AgAlSn2O6 (P4/mmm)

AgAlSn2O6 was built from AgAlTi2O6 (P4/mmm; itself made from PbZrO3 by substitution) by replacing Ti by Sn.

Structure relaxed by PBE in the program GPAW. Relaxed separately: the machine-learned potential MACE-MPA-0.

Computing times, on virtual CPUs of a shared server
Method | k-points | One run
PBE (GPAW) | 8×8×4 | 2.4 min on 6 CPUs
MACE-MPA-0 | n/a | under 1 s on 1 CPU
One run is the wall time to compute the 10-atom cell from scratch, at fixed geometry with those k-points, plus any analysis of its bands, orbitals and charges, which differs between methods.

A machine-learned potential finds that this structure, once disturbed, distorts and gains at least 564 meV per atom.

Property | PBE | MACE-MPA-0
Formation energy (eV/atom) | −0.964 | n/a
Volume per atom (Å³) | 12.82 | 12.80

It has no band gap in PBE, and the states at the Fermi level are mainly O p.

At 0 K, MACE-MPA-0 finds it unstable, with imaginary vibration at the zone centre (down to 349i cm⁻¹).

The crystal is tetragonal (P4/mmm). Its primitive cell in extended XYZ format, in Å:
10
Lattice="3.9823 0 0 0 3.9823 0 0 0 8.0821" pbc="T T T"
O 0 0 0
O 0 1.991 6.512
O 1.991 0 6.512
O 0 0 4.041
O 0 1.991 1.57
O 1.991 0 1.57
Al 1.991 1.991 0
Sn 0 0 6.097
Sn 0 0 1.985
Ag 1.991 1.991 4.041